Relaxed structures: Ti2N

In Ti2N, one Ti atom in 16 was replaced by Nb, Cd or W. All runs used one cell of 24 atoms, in which the atoms and the lattice relaxed.

Nb substituting for Ti in Ti2N (P42/mnm), 1 in 16, relaxed in r2SCAN:
{"group": "Imm2", "cell": {"a": 6.982, "b": 12.114, "c": 7.016}, "sites": [["N", "2a", 0, 0, 0.0078], ["N", "2b", 0, 0.5, 0.9991], ["N", "4d", 0, 0.1274, 0.495], ["N", "4d", 0, 0.2504, 0.0005], ["N", "4d", 0, 0.3753, 0.4995], ["Nb", "2a", 0, 0, 0.7067], ["Ti", "2a", 0, 0, 0.297], ["Ti", "2b", 0, 0.5, 0.2966], ["Ti", "2b", 0, 0.5, 0.7026], ["Ti", "4d", 0, 0.2503, 0.7036], ["Ti", "4d", 0, 0.2509, 0.297], ["Ti", "8e", 0.2026, 0.3754, 0.9986], ["Ti", "8e", 0.2032, 0.1259, 0.0011]]}

Nb substituting for Ti in Ti2N (P42/mnm), 1 in 16, relaxed in PBEsol:
{"group": "Imm2", "cell": {"a": 6.936, "b": 12.034, "c": 6.969}, "sites": [["N", "2a", 0, 0, 0.9927], ["N", "2b", 0, 0.5, 0.0007], ["N", "4d", 0, 0.1273, 0.5046], ["N", "4d", 0, 0.2503, 0.9997], ["N", "4d", 0, 0.3752, 0.5004], ["Nb", "2a", 0, 0, 0.2938], ["Ti", "2a", 0, 0, 0.703], ["Ti", "2b", 0, 0.5, 0.2974], ["Ti", "2b", 0, 0.5, 0.7032], ["Ti", "4d", 0, 0.2504, 0.2966], ["Ti", "4d", 0, 0.2509, 0.7032], ["Ti", "8e", 0.2025, 0.3752, 0.0014], ["Ti", "8e", 0.2032, 0.1258, 0.9986]]}

Nb substituting for Ti in Ti2N (P42/mnm), 1 in 16, relaxed in r2SCAN+SOC:
{"group": "Imm2", "cell": {"a": 6.982, "b": 12.113, "c": 7.015}, "sites": [["N", "2a", 0, 0, 0.0078], ["N", "2b", 0, 0.5, 0.9991], ["N", "4d", 0, 0.1274, 0.4951], ["N", "4d", 0, 0.2504, 0.0006], ["N", "4d", 0, 0.3752, 0.4995], ["Nb", "2a", 0, 0, 0.7067], ["Ti", "2a", 0, 0, 0.297], ["Ti", "2b", 0, 0.5, 0.2966], ["Ti", "2b", 0, 0.5, 0.7026], ["Ti", "4d", 0, 0.2503, 0.7036], ["Ti", "4d", 0, 0.2509, 0.297], ["Ti", "8e", 0.2026, 0.3754, 0.9986], ["Ti", "8e", 0.2032, 0.1259, 0.0011]]}

Nb substituting for Ti in Ti2N (P42/mnm), 1 in 16, relaxed in HSE06:
{"group": "Imm2", "cell": {"a": 6.948, "b": 12.03, "c": 6.981}, "sites": [["N", "2a", 0, 0, 0.992], ["N", "2b", 0, 0.5, 0.0011], ["N", "4d", 0, 0.1275, 0.5051], ["N", "4d", 0, 0.2502, 0.9995], ["N", "4d", 0, 0.3753, 0.5006], ["Nb", "2a", 0, 0, 0.2939], ["Ti", "2a", 0, 0, 0.7021], ["Ti", "2b", 0, 0.5, 0.2982], ["Ti", "2b", 0, 0.5, 0.7029], ["Ti", "4d", 0, 0.2504, 0.2973], ["Ti", "4d", 0, 0.251, 0.702], ["Ti", "8e", 0.2019, 0.3754, 0.0014], ["Ti", "8e", 0.2024, 0.1259, 0.9988]]}

Cd substituting for Ti in Ti2N (P42/mnm), 1 in 16, relaxed in r2SCAN:
{"group": "Imm2", "cell": {"a": 6.911, "b": 12.168, "c": 7.155}, "sites": [["Cd", "2a", 0, 0, 0.284], ["N", "2a", 0, 0, 0.9645], ["N", "2b", 0, 0.5, 0.9958], ["N", "4d", 0, 0.1348, 0.521], ["N", "4d", 0, 0.2484, 0.0063], ["N", "4d", 0, 0.3758, 0.4995], ["Ti", "2a", 0, 0, 0.6891], ["Ti", "2b", 0, 0.5, 0.2934], ["Ti", "2b", 0, 0.5, 0.7032], ["Ti", "4d", 0, 0.2518, 0.3002], ["Ti", "4d", 0, 0.2577, 0.7099], ["Ti", "8e", 0.2025, 0.3732, 0.0066], ["Ti", "8e", 0.2029, 0.1236, 0.9924]]}

Cd substituting for Ti in Ti2N (P42/mnm), 1 in 16, relaxed in PBEsol:
{"group": "Imm2", "cell": {"a": 6.868, "b": 12.086, "c": 7.1}, "sites": [["Cd", "2a", 0, 0, 0.7157], ["N", "2a", 0, 0, 0.0344], ["N", "2b", 0, 0.5, 0.0032], ["N", "4d", 0, 0.1347, 0.4802], ["N", "4d", 0, 0.2486, 0.9939], ["N", "4d", 0, 0.3759, 0.5005], ["Ti", "2a", 0, 0, 0.311], ["Ti", "2b", 0, 0.5, 0.2964], ["Ti", "2b", 0, 0.5, 0.7062], ["Ti", "4d", 0, 0.2517, 0.6996], ["Ti", "4d", 0, 0.2578, 0.29], ["Ti", "8e", 0.2026, 0.1238, 0.0074], ["Ti", "8e", 0.2026, 0.3733, 0.9938]]}

Cd substituting for Ti in Ti2N (P42/mnm), 1 in 16, relaxed in r2SCAN+SOC:
{"group": "Imm2", "cell": {"a": 6.909, "b": 12.167, "c": 7.155}, "sites": [["Cd", "2a", 0, 0, 0.284], ["N", "2a", 0, 0, 0.9645], ["N", "2b", 0, 0.5, 0.9958], ["N", "4d", 0, 0.1347, 0.5208], ["N", "4d", 0, 0.2484, 0.0062], ["N", "4d", 0, 0.3757, 0.4995], ["Ti", "2a", 0, 0, 0.6892], ["Ti", "2b", 0, 0.5, 0.2933], ["Ti", "2b", 0, 0.5, 0.7032], ["Ti", "4d", 0, 0.2519, 0.3001], ["Ti", "4d", 0, 0.2576, 0.7099], ["Ti", "8e", 0.2025, 0.3732, 0.0066], ["Ti", "8e", 0.2029, 0.1236, 0.9926]]}

Cd substituting for Ti in Ti2N (P42/mnm), 1 in 16, relaxed in HSE06:
{"group": "Imm2", "cell": {"a": 6.871, "b": 12.091, "c": 7.128}, "sites": [["Cd", "2a", 0, 0, 0.7157], ["N", "2a", 0, 0, 0.0342], ["N", "2b", 0, 0.5, 0.0051], ["N", "4d", 0, 0.1346, 0.4794], ["N", "4d", 0, 0.2487, 0.9932], ["N", "4d", 0, 0.3757, 0.5007], ["Ti", "2a", 0, 0, 0.3098], ["Ti", "2b", 0, 0.5, 0.2985], ["Ti", "2b", 0, 0.5, 0.706], ["Ti", "4d", 0, 0.2522, 0.699], ["Ti", "4d", 0, 0.2572, 0.2902], ["Ti", "8e", 0.2019, 0.3732, 0.9929], ["Ti", "8e", 0.202, 0.1236, 0.0085]]}

W substituting for Ti in Ti2N (P42/mnm), 1 in 16, relaxed in r2SCAN:
{"group": "Imm2", "cell": {"a": 6.979, "b": 12.079, "c": 6.972}, "sites": [["N", "2a", 0, 0, 0.9974], ["N", "2b", 0, 0.5, 0.0004], ["N", "4d", 0, 0.1251, 0.5034], ["N", "4d", 0, 0.2506, 0.9986], ["N", "4d", 0, 0.3748, 0.4998], ["Ti", "2a", 0, 0, 0.7058], ["Ti", "2b", 0, 0.5, 0.2972], ["Ti", "2b", 0, 0.5, 0.7034], ["Ti", "4d", 0, 0.2495, 0.7022], ["Ti", "4d", 0, 0.25, 0.2958], ["Ti", "8e", 0.2034, 0.3758, 0.9975], ["Ti", "8e", 0.2035, 0.1259, 0.0035], ["W", "2a", 0, 0, 0.2927]]}

W substituting for Ti in Ti2N (P42/mnm), 1 in 16, relaxed in PBEsol:
{"group": "Imm2", "cell": {"a": 6.933, "b": 12.003, "c": 6.928}, "sites": [["N", "2a", 0, 0, 0.9978], ["N", "2b", 0, 0.5, 0.0003], ["N", "4d", 0, 0.1252, 0.5028], ["N", "4d", 0, 0.2506, 0.9987], ["N", "4d", 0, 0.3748, 0.4999], ["Ti", "2a", 0, 0, 0.7057], ["Ti", "2b", 0, 0.5, 0.2974], ["Ti", "2b", 0, 0.5, 0.7033], ["Ti", "4d", 0, 0.2493, 0.7022], ["Ti", "4d", 0, 0.25, 0.2959], ["Ti", "8e", 0.2032, 0.3757, 0.9975], ["Ti", "8e", 0.2035, 0.1259, 0.0033], ["W", "2a", 0, 0, 0.2936]]}

W substituting for Ti in Ti2N (P42/mnm), 1 in 16, relaxed in r2SCAN+SOC:
{"group": "Imm2", "cell": {"a": 6.979, "b": 12.077, "c": 6.972}, "sites": [["N", "2a", 0, 0, 0.0026], ["N", "2b", 0, 0.5, 0.9997], ["N", "4d", 0, 0.1251, 0.4966], ["N", "4d", 0, 0.2506, 0.0014], ["N", "4d", 0, 0.3748, 0.5003], ["Ti", "2a", 0, 0, 0.2942], ["Ti", "2b", 0, 0.5, 0.2966], ["Ti", "2b", 0, 0.5, 0.7028], ["Ti", "4d", 0, 0.2496, 0.2979], ["Ti", "4d", 0, 0.2499, 0.7042], ["Ti", "8e", 0.2034, 0.3758, 0.0024], ["Ti", "8e", 0.2035, 0.1259, 0.9966], ["W", "2a", 0, 0, 0.7072]]}

W substituting for Ti in Ti2N (P42/mnm), 1 in 16, relaxed in HSE06:
{"group": "Imm2", "cell": {"a": 6.944, "b": 11.998, "c": 6.941}, "sites": [["N", "2a", 0, 0, 0.0036], ["N", "2b", 0, 0.5, 0.9993], ["N", "4d", 0, 0.1254, 0.496], ["N", "4d", 0, 0.2503, 0.0015], ["N", "4d", 0, 0.3749, 0.5003], ["Ti", "2a", 0, 0, 0.2957], ["Ti", "2b", 0, 0.5, 0.2967], ["Ti", "2b", 0, 0.5, 0.702], ["Ti", "4d", 0, 0.2501, 0.299], ["Ti", "4d", 0, 0.2502, 0.7033], ["Ti", "8e", 0.2026, 0.3757, 0.0022], ["Ti", "8e", 0.2026, 0.1258, 0.9967], ["W", "2a", 0, 0, 0.7069]]}
